Relaxed structures: PdSe2Br6

Hydrostatic pressure was applied to PdSe2Br6. The atoms and the lattice relaxed at each pressure.

PdSe2Br6 (P-1), relaxed in optB88-vdW (SIESTA):
{"group": "P-1", "cell": {"a": 4.325, "b": 7.06, "c": 9.036, "alpha": 105.59, "beta": 102.77, "gamma": 94.53}, "sites": [["Br", "2i", 0.0603, 0.5262, 0.2099], ["Br", "2i", 0.2231, 0.1915, 0.468], ["Br", "2i", 0.3412, 0.1689, 0.8678], ["Pd", "1a", 0, 0, 0], ["Se", "2i", 0.3578, 0.2478, 0.237]]}

PdSe2Br6 (P-1), at 1 GPa, relaxed in r2SCAN+D3(BJ) (our DFT code):
{"group": "P-1", "cell": {"a": 4.236, "b": 7.313, "c": 8.752, "alpha": 105.12, "beta": 99.21, "gamma": 92.9}, "sites": [["Br", "2i", 0.0846, 0.5037, 0.21], ["Br", "2i", 0.2438, 0.1941, 0.463], ["Br", "2i", 0.316, 0.1533, 0.8475], ["Pd", "1a", 0, 0, 0], ["Se", "2i", 0.3472, 0.2293, 0.2185]]}

PdSe2Br6 (P-1), at 1 GPa, relaxed in rVV10 (our DFT code):
{"group": "P-1", "cell": {"a": 4.273, "b": 7.276, "c": 8.82, "alpha": 104.69, "beta": 100.53, "gamma": 93.63}, "sites": [["Br", "2i", 0.0728, 0.5135, 0.2106], ["Br", "2i", 0.2427, 0.194, 0.4702], ["Br", "2i", 0.3256, 0.1587, 0.8497], ["Pd", "1a", 0, 0, 0], ["Se", "2i", 0.3518, 0.2374, 0.2255]]}

PdSe2Br6 (P-1), at 2 GPa, relaxed in r2SCAN+D3(BJ) (our DFT code):
{"group": "P-1", "cell": {"a": 4.086, "b": 7.324, "c": 8.667, "alpha": 105.03, "beta": 100.27, "gamma": 92.59}, "sites": [["Br", "2i", 0.0851, 0.5034, 0.2093], ["Br", "2i", 0.2382, 0.1955, 0.4677], ["Br", "2i", 0.3154, 0.1594, 0.848], ["Pd", "1a", 0, 0, 0], ["Se", "2i", 0.3558, 0.23, 0.2238]]}

PdSe2Br6 (P-1), at 2 GPa, relaxed in rVV10 (our DFT code):
{"group": "P-1", "cell": {"a": 4.14, "b": 7.282, "c": 8.771, "alpha": 104.71, "beta": 101.96, "gamma": 93.44}, "sites": [["Br", "2i", 0.0709, 0.513, 0.2098], ["Br", "2i", 0.2341, 0.1946, 0.4738], ["Br", "2i", 0.328, 0.1652, 0.853], ["Pd", "1a", 0, 0, 0], ["Se", "2i", 0.3602, 0.2388, 0.2322]]}

PdSe2Br6 (P-1), at 3 GPa, relaxed in r2SCAN+D3(BJ) (our DFT code):
{"group": "P-1", "cell": {"a": 3.995, "b": 7.302, "c": 8.606, "alpha": 105.08, "beta": 100.98, "gamma": 92.52}, "sites": [["Br", "2i", 0.0845, 0.5038, 0.2089], ["Br", "2i", 0.2353, 0.1962, 0.4709], ["Br", "2i", 0.3163, 0.1634, 0.8487], ["Pd", "1a", 0, 0, 0], ["Se", "2i", 0.3627, 0.2312, 0.2278]]}

PdSe2Br6 (P-1), at 3 GPa, relaxed in rVV10 (our DFT code):
{"group": "P-1", "cell": {"a": 4.058, "b": 7.255, "c": 8.728, "alpha": 104.81, "beta": 102.89, "gamma": 93.46}, "sites": [["Br", "2i", 0.0685, 0.5134, 0.2091], ["Br", "2i", 0.2298, 0.195, 0.4762], ["Br", "2i", 0.3316, 0.1694, 0.8556], ["Pd", "1a", 0, 0, 0], ["Se", "2i", 0.3673, 0.2406, 0.2371]]}

PdSe2Br6 (P-1), at 3 GPa, relaxed in HSE06+D3 (VASP) (doubtful: it relaxed to a cell whose proportions differ from the given one's by over 8%):
{"group": "P-1", "cell": {"a": 4.213, "b": 7.097, "c": 8.579, "alpha": 105.06, "beta": 99.79, "gamma": 93.34}, "sites": [["Br", "2i", 0.0836, 0.5099, 0.212], ["Br", "2i", 0.2455, 0.196, 0.4666], ["Br", "2i", 0.3187, 0.1556, 0.8477], ["Pd", "1a", 0, 0, 0], ["Se", "2i", 0.3528, 0.236, 0.2225]]}

PdSe2Br6 (P-1), at 4 GPa, relaxed in r2SCAN+D3(BJ) (our DFT code):
{"group": "P-1", "cell": {"a": 3.928, "b": 7.271, "c": 8.558, "alpha": 105.17, "beta": 101.53, "gamma": 92.51}, "sites": [["Br", "2i", 0.0829, 0.5044, 0.2086], ["Br", "2i", 0.2336, 0.1967, 0.4734], ["Br", "2i", 0.3175, 0.1662, 0.8494], ["Pd", "1a", 0, 0, 0], ["Se", "2i", 0.3685, 0.2325, 0.231]]}

PdSe2Br6 (P-1), at 4 GPa, relaxed in rVV10 (our DFT code):
{"group": "P-1", "cell": {"a": 4.001, "b": 7.213, "c": 8.685, "alpha": 73.25, "beta": 76.86, "gamma": 86.43}, "sites": [["Br", "2i", 0.1427, 0.5145, 0.7909], ["Br", "2i", 0.2513, 0.1947, 0.5224], ["Br", "2i", 0.4779, 0.8281, 0.8573], ["Pd", "1a", 0, 0, 0], ["Se", "2i", 0.1324, 0.7572, 0.241]]}

PdSe2Br6 (P-1), at 4 GPa, relaxed in HSE06+D3 (VASP):
{"group": "P-1", "cell": {"a": 4.044, "b": 7.187, "c": 8.503, "alpha": 104.85, "beta": 100.8, "gamma": 92.63}, "sites": [["Br", "2i", 0.0868, 0.506, 0.2108], ["Br", "2i", 0.2382, 0.1957, 0.4702], ["Br", "2i", 0.3148, 0.162, 0.8482], ["Pd", "1a", 0, 0, 0], ["Se", "2i", 0.3613, 0.2333, 0.2266]]}

PdSe2Br6 (P-1), at 4 GPa, relaxed in optB88-vdW (SIESTA) (doubtful: it relaxed to a cell whose proportions differ from the given one's by over 8%):
{"group": "P-1", "cell": {"a": 4.026, "b": 6.923, "c": 8.775, "alpha": 70.84, "beta": 78.26, "gamma": 85.17}, "sites": [["Br", "2i", 0.1545, 0.5303, 0.7897], ["Br", "2i", 0.2647, 0.1901, 0.5265], ["Br", "2i", 0.487, 0.8204, 0.8738], ["Pd", "1a", 0, 0, 0], ["Se", "2i", 0.137, 0.7439, 0.2532]]}
